Computed properties of Fe3CoPdAu (Amm2)

This crystal was built from Fe3CoPdNi (Amm2; itself made from CoFe by substitution) by replacing Ni by Au.

Method
The geometry is from PBEsol (Quantum ESPRESSO, 45 Ry cutoff) under symmetry constraints. Single-point runs followed with r2SCAN (our DFT code). Values from the machine-learned potential PET-OMat-S and PBE (our DFT code) follow a separate relaxation.

Computing times, on virtual CPUs of a shared Intel Xeon (Granite Rapids) server
Method | k-points | One run
PBEsol (Quantum ESPRESSO) | 10×11×11 | not given
PBE (our DFT code) | 10×11×11 | 63 s on 8 CPUs
r2SCAN (our DFT code) | 10×11×11 | 4.8 min on 4 CPUs
PET-OMat-S | n/a | under 1 s on 1 CPU
One run is the wall time to compute the 6-atom cell from scratch, at fixed geometry with those k-points, plus any analysis of its bands, orbitals and charges, which differs between methods.

The density of states is a broadened average over interpolated bands, and can be 20% or more from the value at the Fermi level itself. The spins were started parallel, and another order may lie lower.

Properties
Property | PBEsol | PET-OMat-S | r2SCAN | PBE
Formation energy (eV/atom) | 0.048 | 0.035 | n/a | 0.044
Spin moment per atom (μB) | 1.70 | n/a | 1.82 | 1.72
Volume per atom (Å³) | 12.77 | 13.36 | n/a | 13.42
Bulk modulus (GPa) | n/a | 128 | n/a | n/a
Density of states at E_F (states/eV per atom) | 0.67 | n/a | 0.58 | 0.73

It has no band gap in PBEsol.

Stability
At 0 K, PET-OMat-S finds no imaginary vibration in a supercell of 48 atoms. In PBEsol it is unstable against its elements.

Structure
Orthorhombic, Amm2 (No. 38), with a = 3.685 Å, b = 3.772 Å, c = 11.026 Å
Fe 2a (0, 0, 0.0017), 2a (0, 0, 0.6536), 2a (0, 0, 0.3452)
Co 2b (1/2, 0, 0.5007)
Au 2b (1/2, 0, 0.8356)
Pd 2b (1/2, 0, 0.1632)